Monoclinic Mg4SSeTe2 from first principles

Mg4SSeTe2 was modelled from Cd4SSeTe2 (Cm; itself made from Cd2SeTe by substitution) by replacing Cd by Mg.

Structure relaxed by PBEsol in the program VASP. Relaxed separately: the machine-learned potential PET-MAD-S 1.6.

Computing times, on virtual CPUs of a shared server
Method | k-points | One run
PBEsol (VASP) | 10×10×5 | 3.9 min on 2 CPUs
PET-MAD-S 1.6 | n/a | under 1 s on 1 CPU
One run is the wall time to compute the 8-atom cell from scratch, at fixed geometry with those k-points, plus any analysis of its bands, orbitals and charges, which differs between methods.

Spin-orbit coupling is left out of the properties listed below, though the crystal holds Te. The formation energy's elemental references include the S8 molecule.

Monoclinic, Cm (No. 8), with a = 14.392 Å, b = 4.313 Å, c = 7.472 Å, β = 100.0°
S 2a (0.1897, 0, 0.064)
Se 2a (0.6896, 0, 0.562)
Mg 2a (0.5087, 0, 0.503), 2a (0.2391, 0, 0.757), 2a (0.0169, 0, 0.006), 2a (0.7371, 0, 0.235)
Te 2a (0.4358, 0, 0.816), 2a (0.9330, 0, 0.307)

Band gap (eV): PBEsol gives 1.51
Formation energy (eV/atom): PBEsol gives −1.026, PET-MAD-S 1.6 gives −1.281
Volume per atom (Å³): PBEsol gives 28.55, PET-MAD-S 1.6 gives 28.79
Bulk modulus (GPa): PET-MAD-S 1.6 gives 43
Harmonic-mean electron mass (m_e): PBEsol gives 0.206

In PBEsol the gap is direct; the valence edge is mainly Te p; the conduction edge is mainly Mg s and S s.

At 0 K, PET-MAD-S 1.6 finds no imaginary vibration in a supercell of 64 atoms.